Relaxed structures: TaNbN2

One point defect at a time was put into TaNbN2: N vacancy (next to 2 Nb and 4 Ta); N interstitial. The perfect cell has 32 atoms. Its lattice was held, and the atoms relaxed.

TaNbN2 (Pmma), relaxed in PBE (VASP):
{"group": "Pmma", "cell": {"a": 5.596, "b": 2.977, "c": 5.154}, "sites": [["N", "2a", 0, 0, 0], ["N", "2d", 0, 0.5, 0.5], ["Nb", "2e", 0.25, 0, 0.6652], ["Ta", "2f", 0.25, 0.5, 0.1681]]}

A neutral N vacancy (next to 2 Nb and 4 Ta) in TaNbN2 (Pmma), 32-atom cell, relaxed in PBE (VASP):
{"group": "C2/m", "cell": {"a": 10.309, "b": 11.908, "c": 7.608, "beta": 132.65}, "sites": [["N", "2d", 0, 0.5, 0.5], ["N", "4e", 0.25, 0.25, 0], ["N", "4g", 0, 0.1264, 0], ["N", "4g", 0, 0.3752, 0], ["N", "4h", 0, 0.2533, 0.5], ["N", "4i", 0.2476, 0, 0.9943], ["N", "8j", 0.2469, 0.374, 0.4995], ["Nb", "4i", 0.0428, 0.5, 0.2488], ["Nb", "4i", 0.0473, 0, 0.2565], ["Nb", "8j", 0.0412, 0.2491, 0.2499], ["Ta", "8j", 0.2073, 0.126, 0.743], ["Ta", "8j", 0.2096, 0.3757, 0.7521]]}

A neutral N interstitial in TaNbN2 (Pmma), 32-atom cell, relaxed in PBE (VASP):
{"group": "P-1", "cell": {"a": 7.608, "b": 7.608, "c": 7.875, "alpha": 116.32, "beta": 116.32, "gamma": 94.71}, "sites": [["N", "1a", 0, 0, 0], ["N", "1e", 0.5, 0.5, 0], ["N", "1f", 0.5, 0, 0.5], ["N", "2i", 0.0053, 0.5375, 0.5987], ["N", "2i", 0.1253, 0.1246, 0.7499], ["N", "2i", 0.1279, 0.6273, 0.2448], ["N", "2i", 0.2483, 0.2489, 0.5009], ["N", "2i", 0.2564, 0.7566, 0.0132], ["N", "2i", 0.3708, 0.8713, 0.7474], ["N", "2i", 0.373, 0.372, 0.2438], ["Nb", "2i", 0.0407, 0.2916, 0.9976], ["Nb", "2i", 0.2079, 0.9556, 0.5006], ["Nb", "2i", 0.2992, 0.5388, 0.491], ["Nb", "2i", 0.4613, 0.2064, 0.0011], ["Ta", "2i", 0.0873, 0.8515, 0.7671], ["Ta", "2i", 0.1736, 0.414, 0.7653], ["Ta", "2i", 0.337, 0.0864, 0.2549], ["Ta", "2i", 0.4197, 0.6676, 0.2522]]}
